Relaxed structures: MgSiO3

The crystal structure of MgSiO3 at 2.5 GPa was changed from Cm to R-3, C2/c or Pnma. The composition was held, and the atoms and the lattice relaxed at 2.5 GPa within each structure's symmetry.

MgSiO3 (R-3), at 2.5 GPa, relaxed in r2SCAN (VASP):
{"group": "R-3", "cell": {"a": 4.715, "c": 13.468}, "sites": [["Mg", "6c", 0, 0, 0.359], ["O", "18f", 0.0115, 0.6314, 0.426], ["Si", "6c", 0, 0, 0.1574]]}

MgSiO3 (R-3), at 2.5 GPa, relaxed in PBEsol (VASP):
{"group": "R-3", "cell": {"a": 4.732, "c": 13.504}, "sites": [["Mg", "6c", 0, 0, 0.3597], ["O", "18f", 0.0119, 0.381, 0.4258], ["Si", "6c", 0, 0, 0.1576]]}

MgSiO3 (C2/c), at 2.5 GPa, relaxed in r2SCAN (VASP):
{"group": "C2/c", "cell": {"a": 10.005, "b": 8.626, "c": 5.27, "beta": 112.4}, "sites": [["Mg", "4e", 0, 0.0953, 0.75], ["Mg", "4e", 0, 0.2637, 0.25], ["O", "8f", 0.1177, 0.0931, 0.165], ["O", "8f", 0.1228, 0.2496, 0.6602], ["O", "8f", 0.15, 0.469, 0.3798], ["Si", "8f", 0.2081, 0.4089, 0.7039]]}

MgSiO3 (C2/c), at 2.5 GPa, relaxed in PBEsol (VASP):
{"group": "C2/c", "cell": {"a": 10.024, "b": 8.651, "c": 5.285, "beta": 112.29}, "sites": [["Mg", "4e", 0, 0.095, 0.75], ["Mg", "4e", 0, 0.2646, 0.25], ["O", "8f", 0.1169, 0.093, 0.1643], ["O", "8f", 0.123, 0.2488, 0.6596], ["O", "8f", 0.1494, 0.4689, 0.3794], ["Si", "8f", 0.2085, 0.4086, 0.7041]]}

MgSiO3 (Pnma), at 2.5 GPa, relaxed in r2SCAN (VASP):
{"group": "Pnma", "cell": {"a": 4.918, "b": 6.873, "c": 4.753}, "sites": [["Mg", "4c", 0.0587, 0.25, 0.9842], ["O", "4c", 0.0347, 0.75, 0.6048], ["O", "8d", 0.201, 0.554, 0.1958], ["Si", "4b", 0, 0, 0.5]]}

MgSiO3 (Pnma), at 2.5 GPa, relaxed in PBEsol (VASP):
{"group": "Pnma", "cell": {"a": 4.93, "b": 6.892, "c": 4.772}, "sites": [["Mg", "4c", 0.0577, 0.25, 0.9849], ["O", "4c", 0.0347, 0.75, 0.6042], ["O", "8d", 0.2007, 0.5538, 0.1955], ["Si", "4b", 0, 0, 0.5]]}
